Computed properties of GeScGaTe4 (I-4)

This crystal was derived from GeIn2Te4 (I-4) by replacing In by Sc, then replacing 50% of the Sc by Ga in an ordered pattern.

How was it computed?
The geometry is from PBEsol (GPAW, 450 eV cutoff) under symmetry constraints. Values from the hybrid HSE06 (VASP) and the machine-learned potential PET-MAD-S 1.6 follow a separate relaxation.

Computing times, on virtual CPUs of a shared Intel Xeon server
Method | k-points | One run
PBEsol (GPAW) | 6×6×6 | 1.8 min on 2 CPUs
r2SCAN (VASP) | 6×6×6 | not given
MS1 (VASP) | 6×6×6 | not given
B3PW91 (VASP) | 3×3×3 | not given
HSE06 (VASP) | 3×3×3 | not given
PET-MAD-S 1.6 | n/a | under 1 s on 1 CPU
One run is the wall time to compute the 7-atom cell from scratch, at fixed geometry with those k-points, plus any analysis of its bands, orbitals and charges, which differs between methods. Semilocal runs correct the energies, forces and stresses of B3PW91 (VASP) and HSE06 (VASP) for a coarse k-mesh, and a single run's time leaves them out.

A machine-learned potential finds that this structure, once disturbed, distorts and gains at least 28 meV per atom. Spin-orbit coupling is left out of the properties listed below, though the crystal holds Te. The HSE06 k-mesh is coarse, which can put its gap about 0.05 eV off.

Where are the atoms?
The crystal is tetragonal (I-4). Its primitive cell in extended XYZ format, in Å:
7
Lattice="-3.104 3.104 6.0047 3.104 -3.104 6.0047 3.104 3.104 -6.0047" pbc="T T T"
Ge 0 0 6.005
Ga 0 0 0
Sc 3.104 0 3.002
Te -1.481 1.803 4.369
Te 1.803 1.481 7.64
Te 4.585 1.301 -1.636
Te 1.301 1.623 1.636

What does the calculation predict?
Property | PBEsol | HSE06 | PET-MAD-S 1.6
Band gap (eV) | 0.18 | 0.77 | n/a
Formation energy (eV/atom) | −0.342 | −0.483 | −0.485
Volume per atom (Å³) | 33.06 | 35.56 | 35.26
Harmonic-mean electron mass (m_e) | n/a | 0.625 | n/a
Harmonic-mean hole mass (m_e) | n/a | 0.57 | n/a

The hybrid B3PW91 in the program VASP disagrees on the band gap, giving 1.12 eV. Local-orbital vdW-DF-cx in the program SIESTA disagrees on the harmonic-mean electron mass, giving 0.463 m_e.

What is known of its stability?
At 0 K, PBEsol finds almost no stiffness against one strain.